Relaxed structures: CdInGaO4

In CdInGaO4, one O atom in 16 (next to 1 Cd, 1 Ga and 2 In) was replaced by N or F. All runs used one cell of 28 atoms, in which the atoms and the lattice relaxed.

N substituting for O (next to 1 Cd, 1 Ga and 2 In) in CdInGaO4 (Imma), 1 in 16, spin-polarized, relaxed in PBE (VASP):
28
Lattice="0 -6.2849 -0.0093 -6.5003 0 0 0 -0.0134 -9.0777" pbc="T T T"
Ga 0 -6.29 -9.074
Ga 0 -3.151 -9.075
O -5.142 -1.576 -9.008
O -1.358 -1.576 -9.008
Cd -3.25 -4.718 -7.972
O 0 -3.028 -7.053
O 0 -0.137 -7.053
In -4.876 -1.58 -6.811
In -1.625 -1.58 -6.811
O -3.25 -3.032 -6.554
O -3.25 -0.137 -6.582
Cd 0 -4.732 -5.665
O -4.622 -1.558 -4.622
O -1.878 -1.558 -4.622
O -4.621 -4.755 -4.487
O -1.88 -4.755 -4.487
Ga -3.25 -3.147 -4.537
Ga -3.25 -0.007 -4.549
Cd 0 -1.559 -3.428
O -3.25 -6.182 -2.508
N -3.25 -3.255 -2.542
In -4.873 -4.714 -2.27
In -1.628 -4.714 -2.27
O 0 -6.141 -2.035
O 0 -3.258 -2.029
Cd -3.25 -1.623 -1.12
O -5.148 -4.713 -0.063
O -1.352 -4.713 -0.063

F substituting for O (next to 1 Cd, 1 Ga and 2 In) in CdInGaO4 (Imma), 1 in 16, relaxed in PBE (VASP):
28
Lattice="0 -6.2468 0.0411 -6.5728 0 0 0 0.0592 -9.1652" pbc="T T T"
Ga 0 0.047 -9.156
Ga 0 -3.084 -9.141
O -5.22 -1.505 -9.074
O -1.353 -1.505 -9.074
Cd -3.286 -4.673 -8.075
O 0 -2.945 -7.107
O 0 -0.043 -7.106
In -4.945 -1.491 -6.871
In -1.628 -1.491 -6.871
O -3.286 -2.947 -6.712
O -3.286 -0.066 -6.616
Cd 0 -4.599 -5.64
Ga -3.286 -3.117 -4.764
O -4.627 -1.562 -4.652
O -1.946 -1.562 -4.652
Ga -3.286 0.011 -4.587
O -4.624 -4.6 -4.441
O -1.949 -4.6 -4.441
Cd 0 -1.625 -3.509
O -3.286 -6.074 -2.493
In -4.986 -4.744 -2.271
In -1.587 -4.744 -2.271
F -3.286 -3.182 -2.301
O 0 -6.199 -2.018
O 0 -3.27 -2.031
Cd -3.286 -1.345 -0.93
O -5.206 -4.704 -0.071
O -1.367 -4.704 -0.071
